Computed properties of Ta3Nb4TiC4 (P3m1)

Ta3Nb4TiC4 was modelled from Ta3Nb4VC4 (P3m1; itself made from Ta2C by substitution) by replacing V by Ti.

How was it computed?
PBEsol: plane-wave DFT (VASP), gave the structure
MACE-MPA-0: machine-learned potential, relaxed for itself

Computing times, on virtual CPUs of a shared server
Method | k-points | One run
PBEsol (VASP) | 12×12×2 | 2.8 min on 4 CPUs
MACE-MPA-0 | n/a | under 1 s on 1 CPU
One run is the wall time to compute the 12-atom cell from scratch, at fixed geometry with those k-points, plus any analysis of its bands, orbitals and charges, which differs between methods.

The density of states is a broadened average over interpolated bands, and can be 20% or more from the value at the Fermi level itself. The formation energy's elemental references include diamond-cubic C.

What does the calculation predict?
Property | Method and value
Formation energy (eV/atom) | PBEsol gives −0.600, MACE-MPA-0 gives −0.585
Volume per atom (Å³) | PBEsol gives 13.59, MACE-MPA-0 gives 13.88
Bulk modulus (GPa) | MACE-MPA-0 gives 241
Density of states within 0.4 eV of E_F (states/eV per atom) | PBEsol gives 0.49

It has no band gap in PBEsol, and the states at the Fermi level are mainly Nb d and Ta d.

What is known of its stability?
At 0 K, MACE-MPA-0 finds no imaginary vibration in a supercell of 48 atoms.

Where are the atoms?
The crystal is trigonal (P3m1). Its primitive cell in extended XYZ format, in Å:
12
Lattice="3.0921 0 0 -1.546 2.6778 0 0 0 19.6982" pbc="T T T"
C 0 1.785 0.039
C 0 1.785 4.881
C 0 1.785 9.844
C 0 1.785 14.764
Ti 0 0 3.702
Nb 1.546 0.893 6.121
Nb 0 0 8.594
Nb 1.546 0.893 16.015
Nb 0 0 18.49
Ta 1.546 0.893 1.282
Ta 1.546 0.893 11.085
Ta 0 0 13.524